Relaxed structures from a DFT study of SiGe (F-43m) with Al on 6.25% of the Ge sites (1.5×10²¹ cm⁻³); ordered alloy, periodic array of neutral dopants, at the undoped r2SCAN lattice

They can include metastable forms, forms that only their symmetry keeps from distorting, and reference structures, such as a clean host or a free molecule. Many lattices were held, and may come from another functional.

A doped cell (AlGe15Si16), relaxed in r2SCAN on the undoped crystal's lattice:
{"group": "I-43m", "cell": {"a": 11.094}, "sites": [["Al", "2a", 0, 0, 0], ["Ge", "6b", 0, 0, 0.5], ["Ge", "24g", 0.0011, 0.2505, 0.2505], ["Si", "8c", 0.1261, 0.1261, 0.1261], ["Si", "24g", 0.1244, 0.1244, 0.6253]]}
